Relaxed structures: Y3ScCu4

One point defect at a time was put into Y3ScCu4: Y-on-Cu antisite; Sc vacancy; Y vacancy. The perfect cell has 32 atoms. Its lattice was held, and the atoms relaxed.

A neutral Y-on-Cu antisite in Y3ScCu4 (Im-3m), 32-atom cell, relaxed in PBE:
{"group": "R-3m", "cell": {"a": 9.702, "c": 23.766}, "sites": [["Cu", "3a", 0, 0, 0], ["Cu", "6c", 0, 0, 0.2545], ["Cu", "9d", 0, 0.5, 0.5], ["Cu", "9e", 0, 0.5, 0], ["Cu", "18h", 0.0193, 0.5097, 0.2474], ["Sc", "6c", 0, 0, 0.1225], ["Sc", "6c", 0, 0, 0.3684], ["Y", "3b", 0, 0, 0.5], ["Y", "18h", 0.0076, 0.5038, 0.6253], ["Y", "18h", 0.0209, 0.5105, 0.8764]]}

A neutral Sc vacancy in Y3ScCu4 (Im-3m), 32-atom cell, relaxed in PBE:
{"group": "Fm-3m", "cell": {"a": 13.721}, "sites": [["Cu", "32f", 0.1206, 0.1206, 0.3794], ["Cu", "32f", 0.1363, 0.1363, 0.1363], ["Sc", "4b", 0, 0, 0.5], ["Sc", "8c", 0.25, 0.25, 0.25], ["Y", "24d", 0, 0.25, 0.25], ["Y", "24e", 0, 0, 0.2344]]}

A neutral Y vacancy in Y3ScCu4 (Im-3m), 32-atom cell, relaxed in PBE:
{"group": "I4/mmm", "cell": {"a": 9.702, "c": 13.721}, "sites": [["Cu", "16n", 0, 0.2508, 0.1201], ["Cu", "16n", 0, 0.2588, 0.3676], ["Sc", "4c", 0, 0.5, 0], ["Sc", "4e", 0, 0, 0.2596], ["Y", "2a", 0, 0, 0], ["Y", "4d", 0, 0.5, 0.25], ["Y", "8f", 0.25, 0.25, 0.25], ["Y", "8h", 0.2344, 0.2344, 0.5]]}
